Relaxed structures: HfZn

In HfZn, every Hf atom was replaced by Ni, Cu, Zr or Ag. Each began in the structure of HfZn, and the atoms and the lattice relaxed within its symmetry.

HfZn (Pm-3m), relaxed in LDA (GPAW):
{"group": "Pm-3m", "cell": {"a": 3.22}, "sites": [["Hf", "1a", 0, 0, 0], ["Zn", "1b", 0.5, 0.5, 0.5]]}

HfZn (Pm-3m), relaxed in optB88-vdW (CP2K):
{"group": "Pm-3m", "cell": {"a": 3.303}, "sites": [["Hf", "1a", 0, 0, 0], ["Zn", "1b", 0.5, 0.5, 0.5]]}

NiZn (Pm-3m), unstable to distortion according to a learned potential, relaxed in optB88-vdW (CP2K):
{"group": "Pm-3m", "cell": {"a": 2.895}, "sites": [["Ni", "1a", 0, 0, 0], ["Zn", "1b", 0.5, 0.5, 0.5]]}

CuZn (Pm-3m), relaxed in optB88-vdW (CP2K):
{"group": "Pm-3m", "cell": {"a": 2.984}, "sites": [["Cu", "1a", 0, 0, 0], ["Zn", "1b", 0.5, 0.5, 0.5]]}

ZrZn (Pm-3m), relaxed in optB88-vdW (CP2K):
{"group": "Pm-3m", "cell": {"a": 3.346}, "sites": [["Zn", "1b", 0.5, 0.5, 0.5], ["Zr", "1a", 0, 0, 0]]}

AgZn (Pm-3m), unstable to distortion according to a learned potential, relaxed in optB88-vdW (CP2K):
{"group": "Pm-3m", "cell": {"a": 3.2}, "sites": [["Ag", "1a", 0, 0, 0], ["Zn", "1b", 0.5, 0.5, 0.5]]}

AgZn (Pm-3m), held on the lattice of HfZn, relaxed in PBEsol (VASP):
{"group": "Pm-3m", "cell": {"a": 3.254}, "sites": [["Ag", "1a", 0, 0, 0], ["Zn", "1b", 0.5, 0.5, 0.5]]}

AgZn (Pm-3m), held on the lattice of HfZn, relaxed in LDA (GPAW):
{"group": "Pm-3m", "cell": {"a": 3.221}, "sites": [["Ag", "1a", 0, 0, 0], ["Zn", "1b", 0.5, 0.5, 0.5]]}

AgZn (Pm-3m), held on the lattice of HfZn, relaxed in optB88-vdW (CP2K):
{"group": "Pm-3m", "cell": {"a": 3.303}, "sites": [["Ag", "1a", 0, 0, 0], ["Zn", "1b", 0.5, 0.5, 0.5]]}
